Relaxed structures: Li3SbAs2Cl2

In Li3SbAs2Cl2 at 3 GPa, every Sb atom was replaced by P, Nb, Ta or Bi. Each began in the structure of Li3SbAs2Cl2, and the atoms and the lattice relaxed at 3 GPa within its symmetry.

Li3PAs2Cl2 (Fmm2), at 3 GPa, relaxed in PBEsol (VASP):
{"group": "Fmm2", "cell": {"a": 7.333, "b": 11.302, "c": 6.598}, "sites": [["As", "8d", 0.2321, 0, 0.8758], ["Cl", "8c", 0, 0.2314, 0.6056], ["Li", "4a", 0, 0, 0.6084], ["Li", "8b", 0.25, 0.25, 0.3534], ["P", "4a", 0, 0, 0.2222]]}

Li3NbAs2Cl2 (Fmm2), at 3 GPa, relaxed in PBEsol (VASP):
{"group": "Fmm2", "cell": {"a": 7.504, "b": 10.68, "c": 6.697}, "sites": [["As", "8d", 0.25, 0, 0.875], ["Cl", "8c", 0, 0.2419, 0.125], ["Li", "4a", 0, 0, 0.625], ["Li", "8b", 0.25, 0.25, 0.375], ["Nb", "4a", 0, 0, 0.125]]}

Li3TaAs2Cl2 (Fmm2), at 3 GPa, relaxed in PBEsol (VASP):
{"group": "Fmm2", "cell": {"a": 7.026, "b": 10.632, "c": 7.19}, "sites": [["As", "8d", 0.232, 0, 0.1298], ["Cl", "8c", 0, 0.2397, 0.8688], ["Li", "4a", 0, 0, 0.406], ["Li", "8b", 0.25, 0.25, 0.1222], ["Ta", "4a", 0, 0, 0.8522]]}

Li3BiAs2Cl2 (Fmm2), at 3 GPa, relaxed in PBEsol (VASP):
{"group": "Fmm2", "cell": {"a": 8.778, "b": 10.619, "c": 6.55}, "sites": [["As", "8d", 0.2499, 0, 0.8741], ["Bi", "4a", 0, 0, 0.1244], ["Cl", "8c", 0, 0.2361, 0.6242], ["Li", "4a", 0, 0, 0.6241], ["Li", "8b", 0.25, 0.25, 0.3775]]}
